Relaxed structures: Ba3LaRu2O9

In Ba3LaRu2O9, one Ru atom in 4 was replaced by Rh or Re. All runs used one cell of 30 atoms, in which the atoms and the lattice relaxed.

Ba3LaRu2O9 (P63/mmc), spin-polarized, relaxed in r2SCAN+D3(BJ):
{"group": "P6_3/mmc", "cell": {"a": 5.936, "c": 14.883}, "sites": [["Ba", "2b", 0, 0, 0.25], ["Ba", "4f", "1/3", "2/3", 0.1074], ["La", "2a", 0, 0, 0], ["O", "6h", 0.0142, 0.5071, 0.75], ["O", "12k", 0.1792, 0.3584, 0.596], ["Ru", "4f", "1/3", "2/3", 0.6685]]}

Rh substituting for Ru in Ba3LaRu2O9 (P63/mmc), 1 in 4, spin-polarized, relaxed in r2SCAN (doubtful: the cells may be in different spin or electronic states, so their differences needn't come from the stated change):
30
Lattice="5.9498 0 0 -2.9749 5.1527 0 0 0 15.0912" pbc="T T T"
La 0 0 0.004
O 1.59 0.918 1.45
O 4.36 0.918 1.45
O 2.975 3.317 1.45
Ba 0 3.435 1.71
Ru 2.975 1.718 2.506
Ba 0 0 3.803
O 2.975 0.101 3.764
O 1.575 2.526 3.764
O 4.375 2.526 3.764
Ru 2.975 1.718 5.033
Ba 0 3.435 6.016
O 1.591 0.918 6.066
O 4.359 0.918 6.066
O 2.975 3.316 6.066
La 0 0 7.581
O 0 1.836 8.94
O -1.385 4.235 8.94
O 1.385 4.235 8.94
Ba 2.975 1.718 9.21
Rh 0 3.435 10.05
Ba 0 0 11.265
O -1.395 2.63 11.361
O 1.395 2.63 11.361
O 0 5.046 11.361
Ru 0 3.435 12.571
Ba 2.975 1.718 13.419
O 0 1.845 13.637
O -1.377 4.23 13.637
O 1.377 4.23 13.637

Rh substituting for Ru in Ba3LaRu2O9 (P63/mmc), 1 in 4, spin-polarized, relaxed in PBEsol (doubtful):
30
Lattice="5.8849 0 0 -2.9424 5.0964 0 0 0 14.9525" pbc="T T T"
O 1.573 0.908 1.452
O 4.312 0.908 1.452
O 2.942 3.28 1.452
Ba 0 3.398 1.672
Ru 2.942 1.699 2.519
O 2.942 0.071 3.741
O 1.532 2.513 3.741
O 4.353 2.513 3.741
Ba 0 0 3.763
Ru 2.942 1.699 4.951
O 1.574 0.909 6.005
O 4.311 0.909 6.005
O 2.942 3.279 6.005
Ba 0 3.398 5.974
La 0 0 7.512
O 0 1.819 8.857
O -1.367 4.187 8.857
O 1.367 4.187 8.857
Ba 2.942 1.699 9.135
Rh 0 3.398 9.984
Ba 0 0 11.167
O -1.405 2.587 11.239
O 1.405 2.587 11.239
O 0 5.02 11.239
Ru 0 3.398 12.432
Ba 2.942 1.699 13.28
O 0 1.823 13.515
O -1.364 4.185 13.515
O 1.364 4.185 13.515
La 0 0 14.949

Rh substituting for Ru in Ba3LaRu2O9 (P63/mmc), 1 in 4, spin-polarized, relaxed in r2SCAN+D3(BJ) (doubtful: the cells may be in different spin or electronic states, so their differences needn't come from the stated change):
30
Lattice="5.9342 0 0 -2.9671 5.1391 0 0 0 15.0236" pbc="T T T"
La 0 0 0.004
O 1.584 0.915 1.419
O 4.35 0.915 1.419
O 2.967 3.31 1.419
Ba 0 3.426 1.701
Ru 2.967 1.713 2.477
O 2.967 0.101 3.748
O 1.571 2.519 3.748
O 4.363 2.519 3.748
Ba 0 0 3.784
Ru 2.967 1.713 5.028
Ba 0 3.426 5.955
O 1.582 0.913 6.061
O 4.352 0.913 6.061
O 2.967 3.313 6.061
La 0 0 7.549
O 0 1.833 8.923
O -1.38 4.223 8.923
O 1.38 4.223 8.923
Ba 2.967 1.713 9.137
Rh 0 3.426 10.027
Ba 0 0 11.215
O -1.405 2.615 11.311
O 1.405 2.615 11.311
O 0 5.048 11.311
Ru 0 3.426 12.495
Ba 2.967 1.713 13.396
O 0 1.846 13.563
O -1.368 4.216 13.563
O 1.368 4.216 13.563

Re substituting for Ru in Ba3LaRu2O9 (P63/mmc), 1 in 4, spin-polarized, relaxed in r2SCAN (doubtful):
30
Lattice="5.9681 0 0 -2.984 5.1685 0 0 0 14.9457" pbc="T T T"
La 0 0 0.019
O 1.604 0.926 1.442
O 4.364 0.926 1.442
O 2.984 3.316 1.442
Ba 0 3.446 1.624
Ru 2.984 1.723 2.529
Ba 0 0 3.717
O 2.984 0.077 3.735
O 1.559 2.546 3.735
O 4.41 2.546 3.735
Ru 2.984 1.723 4.963
Ba 0 3.446 5.751
O 1.606 0.927 6.08
O 4.362 0.927 6.08
O 2.984 3.314 6.08
La 0 0 7.414
Ba 2.984 1.723 9.006
O 0 1.867 8.959
O -1.367 4.235 8.959
O 1.367 4.235 8.959
Re 0 3.446 10.006
O -1.433 2.618 11.153
O 1.433 2.618 11.153
O 0 5.1 11.153
Ba 0 0 11.273
Ru 0 3.446 12.452
Ba 2.984 1.723 13.355
O 0 1.835 13.5
O -1.395 4.251 13.5
O 1.394 4.251 13.5

Re substituting for Ru in Ba3LaRu2O9 (P63/mmc), 1 in 4, spin-polarized, relaxed in PBEsol:
30
Lattice="5.9077 0 0 -2.9539 5.1162 0 0 0 14.9097" pbc="T T T"
La 0 0 0.012
O 1.578 0.911 1.439
O 4.33 0.911 1.439
O 2.954 3.294 1.439
Ba 0 3.411 1.652
Ru 2.954 1.705 2.522
Ba 0 0 3.691
O 2.954 0.066 3.734
O 1.535 2.525 3.734
O 4.373 2.525 3.734
Ru 2.954 1.705 4.957
Ba 0 3.411 5.705
O 1.586 0.916 6.074
O 4.321 0.916 6.074
O 2.954 3.285 6.074
La 0 0 7.392
Ba 2.954 1.705 9.015
O 0 1.844 8.959
O -1.357 4.194 8.959
O 1.357 4.194 8.959
Re 0 3.411 10.002
O -1.447 2.576 11.108
O 1.447 2.576 11.108
O 0 5.081 11.108
Ba 0 0 11.267
Ru 0 3.411 12.403
Ba 2.954 1.705 13.298
O 0 1.805 13.444
O -1.391 4.214 13.444
O 1.391 4.214 13.444

Re substituting for Ru in Ba3LaRu2O9 (P63/mmc), 1 in 4, spin-polarized, relaxed in r2SCAN+D3(BJ) (doubtful):
30
Lattice="5.9466 0 0 -2.9733 5.1499 0 0 0 14.927" pbc="T T T"
La 0 0 0.02
O 1.6 0.924 1.44
O 4.347 0.924 1.44
O 2.973 3.303 1.44
Ba 0 3.433 1.615
Ru 2.973 1.717 2.524
Ba 0 0 3.72
O 2.973 0.069 3.721
O 1.547 2.54 3.721
O 4.4 2.54 3.721
Ru 2.973 1.717 4.953
Ba 0 3.433 5.748
O 1.598 0.923 6.067
O 4.349 0.923 6.067
O 2.973 3.305 6.067
La 0 0 7.404
O 0 1.853 8.946
O -1.368 4.223 8.946
O 1.368 4.223 8.946
Ba 2.973 1.717 8.974
Re 0 3.433 9.989
O -1.424 2.611 11.147
O 1.424 2.611 11.147
O 0 5.077 11.147
Ba 0 0 11.254
Ru 0 3.433 12.444
Ba 2.973 1.717 13.346
O 0 1.829 13.495
O -1.389 4.235 13.495
O 1.389 4.235 13.495
